Relaxed structures: Ti2TaNbAl11Hg

A second Hg atom was put on Al sites at different distances from the first, in Hg-doped Ti2TaNbAl12. All runs used one cell of 16 atoms, in which the atoms and the lattice relaxed.

Ti2TaNbAl11Hg (P4/mmm), relaxed in r2SCAN (our DFT code):
{"group": "P4/mmm", "cell": {"a": 3.881, "c": 17.239}, "sites": [["Al", "1c", 0.5, 0.5, 0], ["Al", "2g", 0, 0, 0.2498], ["Al", "4i", 0, 0.5, 0.1241], ["Al", "4i", 0, 0.5, 0.3714], ["Hg", "1d", 0.5, 0.5, 0.5], ["Nb", "1b", 0, 0, 0.5], ["Ta", "1a", 0, 0, 0], ["Ti", "2h", 0.5, 0.5, 0.2464]]}

Ti2TaNbAl11Hg (P4/mmm), relaxed in PBEsol (VASP):
{"group": "P4/mmm", "cell": {"a": 3.873, "c": 17.209}, "sites": [["Al", "1c", 0.5, 0.5, 0], ["Al", "2g", 0, 0, 0.25], ["Al", "4i", 0, 0.5, 0.1244], ["Al", "4i", 0, 0.5, 0.3718], ["Hg", "1d", 0.5, 0.5, 0.5], ["Nb", "1b", 0, 0, 0.5], ["Ta", "1a", 0, 0, 0], ["Ti", "2h", 0.5, 0.5, 0.2465]]}

Ti2TaNbAl10Hg2 (Pmm2), close pair, relaxed in r2SCAN (our DFT code):
{"group": "Pmm2", "cell": {"a": 3.883, "b": 3.889, "c": 17.527}, "sites": [["Al", "1a", 0, 0, 0.2465], ["Al", "1a", 0, 0, 0.7557], ["Al", "1b", 0, 0.5, 0.1245], ["Al", "1b", 0, 0.5, 0.3652], ["Al", "1b", 0, 0.5, 0.881], ["Al", "1c", 0.5, 0, 0.1245], ["Al", "1c", 0.5, 0, 0.366], ["Al", "1c", 0.5, 0, 0.6276], ["Al", "1c", 0.5, 0, 0.881], ["Al", "1d", 0.5, 0.5, 0.0021], ["Hg", "1b", 0, 0.5, 0.6343], ["Hg", "1d", 0.5, 0.5, 0.4801], ["Nb", "1a", 0, 0, 0.5011], ["Ta", "1a", 0, 0, 0.0032], ["Ti", "1d", 0.5, 0.5, 0.2453], ["Ti", "1d", 0.5, 0.5, 0.7619]]}

Ti2TaNbAl10Hg2 (Pmm2), close pair, relaxed in PBEsol (VASP):
{"group": "Pmm2", "cell": {"a": 3.88, "b": 3.881, "c": 17.45}, "sites": [["Al", "1a", 0, 0, 0.2462], ["Al", "1a", 0, 0, 0.7525], ["Al", "1b", 0, 0.5, 0.1199], ["Al", "1b", 0, 0.5, 0.3742], ["Al", "1b", 0, 0.5, 0.6325], ["Al", "1b", 0, 0.5, 0.8752], ["Al", "1c", 0.5, 0, 0.1199], ["Al", "1c", 0.5, 0, 0.6332], ["Al", "1c", 0.5, 0, 0.8752], ["Al", "1d", 0.5, 0.5, 0.9981], ["Hg", "1c", 0.5, 0, 0.3666], ["Hg", "1d", 0.5, 0.5, 0.5161], ["Nb", "1a", 0, 0, 0.4998], ["Ta", "1a", 0, 0, 0.9972], ["Ti", "1d", 0.5, 0.5, 0.239], ["Ti", "1d", 0.5, 0.5, 0.7543]]}

Ti2TaNbAl10Hg2 (P4mm), middle pair, relaxed in r2SCAN (our DFT code):
{"group": "P4mm", "cell": {"a": 3.91, "c": 17.438}, "sites": [["Al", "1a", 0, 0, 0.7499], ["Al", "1b", 0.5, 0.5, 0.997], ["Al", "2c", 0, 0.5, 0.1182], ["Al", "2c", 0, 0.5, 0.3775], ["Al", "2c", 0, 0.5, 0.6303], ["Al", "2c", 0, 0.5, 0.8742], ["Hg", "1a", 0, 0, 0.2507], ["Hg", "1b", 0.5, 0.5, 0.5016], ["Nb", "1a", 0, 0, 0.5048], ["Ta", "1a", 0, 0, 0.9963], ["Ti", "1b", 0.5, 0.5, 0.2458], ["Ti", "1b", 0.5, 0.5, 0.7536]]}

Ti2TaNbAl10Hg2 (P4mm), middle pair, relaxed in PBEsol (VASP):
{"group": "P4mm", "cell": {"a": 3.902, "c": 17.387}, "sites": [["Al", "1a", 0, 0, 0.7497], ["Al", "1b", 0.5, 0.5, 0.9976], ["Al", "2c", 0, 0.5, 0.1192], ["Al", "2c", 0, 0.5, 0.3772], ["Al", "2c", 0, 0.5, 0.6297], ["Al", "2c", 0, 0.5, 0.8741], ["Hg", "1a", 0, 0, 0.251], ["Hg", "1b", 0.5, 0.5, 0.5005], ["Nb", "1a", 0, 0, 0.5049], ["Ta", "1a", 0, 0, 0.9966], ["Ti", "1b", 0.5, 0.5, 0.2459], ["Ti", "1b", 0.5, 0.5, 0.7534]]}

Ti2TaNbAl10Hg2 (Pmm2), far pair, relaxed in r2SCAN (our DFT code):
{"group": "Pmm2", "cell": {"a": 3.887, "b": 3.901, "c": 17.449}, "sites": [["Al", "1a", 0, 0, 0.2533], ["Al", "1a", 0, 0, 0.7486], ["Al", "1b", 0, 0.5, 0.3745], ["Al", "1b", 0, 0.5, 0.6285], ["Al", "1b", 0, 0.5, 0.8726], ["Al", "1c", 0.5, 0, 0.1232], ["Al", "1c", 0.5, 0, 0.3748], ["Al", "1c", 0.5, 0, 0.6284], ["Al", "1c", 0.5, 0, 0.873], ["Al", "1d", 0.5, 0.5, 0.9956], ["Hg", "1b", 0, 0.5, 0.1262], ["Hg", "1d", 0.5, 0.5, 0.4992], ["Nb", "1a", 0, 0, 0.5028], ["Ta", "1a", 0, 0, 0.9945], ["Ti", "1d", 0.5, 0.5, 0.2528], ["Ti", "1d", 0.5, 0.5, 0.752]]}

Ti2TaNbAl10Hg2 (Pmm2), far pair, relaxed in PBEsol (VASP):
{"group": "Pmm2", "cell": {"a": 3.879, "b": 3.892, "c": 17.408}, "sites": [["Al", "1a", 0, 0, 0.2526], ["Al", "1a", 0, 0, 0.7485], ["Al", "1b", 0, 0.5, 0.3746], ["Al", "1b", 0, 0.5, 0.628], ["Al", "1b", 0, 0.5, 0.8727], ["Al", "1c", 0.5, 0, 0.1236], ["Al", "1c", 0.5, 0, 0.375], ["Al", "1c", 0.5, 0, 0.628], ["Al", "1c", 0.5, 0, 0.8729], ["Al", "1d", 0.5, 0.5, 0.9967], ["Hg", "1b", 0, 0.5, 0.1262], ["Hg", "1d", 0.5, 0.5, 0.4997], ["Nb", "1a", 0, 0, 0.5024], ["Ta", "1a", 0, 0, 0.9944], ["Ti", "1d", 0.5, 0.5, 0.2528], ["Ti", "1d", 0.5, 0.5, 0.7519]]}
